Relaxed structures: NiIr5

Biaxial strain was applied to NiIr5 in the (001) plane. Positive strain is tensile. The atoms and the rest of the lattice relaxed, so that the only stress is the imposed one.

NiIr5 (Cmmm), relaxed in r2SCAN (VASP):
{"group": "Cmmm", "cell": {"a": 3.815, "b": 11.446, "c": 3.79}, "sites": [["Ir", "2c", 0, 0.5, 0.5], ["Ir", "4i", 0, 0.3306, 0], ["Ir", "4j", 0, 0.1639, 0.5], ["Ni", "2a", 0, 0, 0]]}

NiIr5 (Cmmm), -1% biaxial strain in the (001) plane, relaxed in r2SCAN (VASP):
{"group": "Cmmm", "cell": {"a": 3.777, "b": 11.331, "c": 3.826}, "sites": [["Ir", "2c", 0, 0.5, 0.5], ["Ir", "4i", 0, 0.3314, 0], ["Ir", "4j", 0, 0.1645, 0.5], ["Ni", "2a", 0, 0, 0]]}

NiIr5 (Cmmm), -1% biaxial strain in the (001) plane, relaxed in PBEsol (Quantum ESPRESSO):
{"group": "Cmmm", "cell": {"a": 3.755, "b": 11.263, "c": 3.806}, "sites": [["Ir", "2c", 0, 0.5, 0.5], ["Ir", "4i", 0, 0.3316, 0], ["Ir", "4j", 0, 0.1646, 0.5], ["Ni", "2a", 0, 0, 0]]}

NiIr5 (Cmmm), +1% biaxial strain in the (001) plane, relaxed in r2SCAN (VASP):
{"group": "Cmmm", "cell": {"a": 3.853, "b": 11.56, "c": 3.753}, "sites": [["Ir", "2c", 0, 0.5, 0.5], ["Ir", "4i", 0, 0.3297, 0], ["Ir", "4j", 0, 0.1633, 0.5], ["Ni", "2a", 0, 0, 0]]}

NiIr5 (Cmmm), +1% biaxial strain in the (001) plane, relaxed in PBEsol (Quantum ESPRESSO):
{"group": "Cmmm", "cell": {"a": 3.831, "b": 11.49, "c": 3.734}, "sites": [["Ir", "2c", 0, 0.5, 0.5], ["Ir", "4i", 0, 0.3299, 0], ["Ir", "4j", 0, 0.1635, 0.5], ["Ni", "2a", 0, 0, 0]]}

NiIr5 (Cmmm), +2% biaxial strain in the (001) plane, relaxed in r2SCAN (VASP):
{"group": "Cmmm", "cell": {"a": 3.891, "b": 11.674, "c": 3.716}, "sites": [["Ir", "2c", 0, 0.5, 0.5], ["Ir", "4i", 0, 0.3288, 0], ["Ir", "4j", 0, 0.1624, 0.5], ["Ni", "2a", 0, 0, 0]]}

NiIr5 (Cmmm), +2% biaxial strain in the (001) plane, relaxed in PBEsol (Quantum ESPRESSO):
{"group": "Cmmm", "cell": {"a": 3.869, "b": 11.604, "c": 3.697}, "sites": [["Ir", "2c", 0, 0.5, 0.5], ["Ir", "4i", 0, 0.329, 0], ["Ir", "4j", 0, 0.1627, 0.5], ["Ni", "2a", 0, 0, 0]]}

NiIr5 (Cmmm), +2% biaxial strain in the (001) plane, other dimensions held, relaxed in r2SCAN (VASP):
{"group": "Cmmm", "cell": {"a": 3.891, "b": 11.674, "c": 3.79}, "sites": [["Ir", "2c", 0, 0.5, 0.5], ["Ir", "4i", 0, 0.3292, 0], ["Ir", "4j", 0, 0.1635, 0.5], ["Ni", "2a", 0, 0, 0]]}

NiIr5 (Cmmm), +2% biaxial strain in the (001) plane, other dimensions held, relaxed in PBEsol (Quantum ESPRESSO):
{"group": "Cmmm", "cell": {"a": 3.869, "b": 11.604, "c": 3.77}, "sites": [["Ir", "2c", 0, 0.5, 0.5], ["Ir", "4i", 0, 0.3294, 0], ["Ir", "4j", 0, 0.1638, 0.5], ["Ni", "2a", 0, 0, 0]]}
